Relaxed structures: TaNbMoCr

Films of TaNbMoCr with (110) faces were cut to different thicknesses. Each has the bulk's composition, and bare surfaces. The in-plane lattice was held at the bulk's, and all atoms relaxed.

TaNbMoCr (F-43m), relaxed in r2SCAN:
{"group": "F-43m", "cell": {"a": 6.312}, "sites": [["Cr", "4d", 0.25, 0.25, 0.75], ["Mo", "4c", 0.25, 0.25, 0.25], ["Nb", "4b", 0, 0, 0.5], ["Ta", "4a", 0, 0, 0]]}

TaNbMoCr (F-43m), relaxed in PBEsol:
{"group": "F-43m", "cell": {"a": 6.268}, "sites": [["Cr", "4d", 0.25, 0.25, 0.75], ["Mo", "4c", 0.25, 0.25, 0.25], ["Nb", "4b", 0, 0, 0.5], ["Ta", "4a", 0, 0, 0]]}

The (110) surface of TaNbMoCr (F-43m), 4.4 Å film, relaxed in r2SCAN:
8
Lattice="6.312 0 0 0 4.4632 0 0 0 15.216" pbc="T T F"
Mo 4.707 0 6.482
Nb 0.062 2.232 6.535
Ta 3.092 2.232 6.599
Cr 1.607 0 6.766
Cr 4.763 2.232 8.45
Ta 6.248 0 8.617
Nb 3.218 0 8.681
Mo 1.551 2.232 8.734

The (110) surface of TaNbMoCr (F-43m), 4.4 Å film, relaxed in PBEsol:
8
Lattice="6.2676 0 0 0 4.4318 0 0 0 15.216" pbc="T T F"
Mo 4.677 0 6.513
Nb 0.056 2.216 6.544
Ta 3.074 2.216 6.59
Cr 1.595 0 6.775
Cr 4.728 2.216 8.441
Ta 6.208 0 8.626
Nb 3.189 0 8.672
Mo 1.543 2.216 8.703

The (110) surface of TaNbMoCr (F-43m), 6.6 Å film, spin-polarized, relaxed in r2SCAN:
12
Lattice="6.312 0 0 0 4.4632 0 0 0 17.432" pbc="T T F"
Cr 1.587 0 6.498
Mo 4.732 0 6.522
Nb 6.257 2.232 6.533
Ta 3.203 2.232 6.55
Nb 3.207 0 8.716
Ta 6.256 0 8.716
Mo 1.586 2.232 8.716
Cr 4.733 2.232 8.716
Cr 1.587 0 10.934
Mo 4.732 0 10.909
Ta 3.203 2.232 10.882
Nb 6.257 2.232 10.899

The (110) surface of TaNbMoCr (F-43m), 6.6 Å film, spin-polarized, relaxed in PBEsol:
12
Lattice="6.2676 0 0 0 4.4318 0 0 0 17.432" pbc="T T F"
Mo 4.699 0 6.536
Nb 0.005 2.216 6.521
Ta 3.13 2.216 6.531
Cr 1.574 0 6.619
Nb 3.154 0 8.716
Ta 6.241 0 8.716
Mo 1.57 2.216 8.716
Cr 4.693 2.216 8.716
Cr 1.574 0 10.813
Mo 4.699 0 10.896
Nb 0.005 2.216 10.911
Ta 3.13 2.216 10.901

The (110) surface of TaNbMoCr (F-43m), 8.9 Å film, relaxed in r2SCAN:
16
Lattice="6.312 0 0 0 4.4632 0 0 0 19.648" pbc="T T F"
Mo 4.733 0 6.501
Nb 0.017 2.232 6.525
Ta 3.149 2.232 6.545
Cr 1.588 0 6.628
Nb 3.156 0 8.704
Ta 6.301 0 8.697
Mo 1.574 2.232 8.712
Cr 4.729 2.232 8.661
Mo 4.73 0 10.936
Nb 0 2.232 10.944
Cr 1.573 0 10.987
Ta 3.145 2.232 10.951
Cr 4.744 2.232 13.02
Nb 3.173 0 13.123
Ta 6.305 0 13.103
Mo 1.577 2.232 13.147

The (110) surface of TaNbMoCr (F-43m), 8.9 Å film, relaxed in PBEsol:
16
Lattice="6.2676 0 0 0 4.4318 0 0 0 19.648" pbc="T T F"
Mo 4.699 0 6.538
Nb 0.014 2.216 6.545
Ta 3.125 2.216 6.558
Cr 1.576 0 6.66
Nb 3.134 0 8.711
Ta 6.259 0 8.707
Mo 1.565 2.216 8.721
Cr 4.697 2.216 8.666
Mo 4.699 0 10.927
Nb 0.001 2.216 10.937
Ta 3.125 2.216 10.941
Cr 1.563 0 10.982
Cr 4.71 2.216 12.988
Nb 3.148 0 13.103
Ta 6.259 0 13.089
Mo 1.565 2.216 13.11
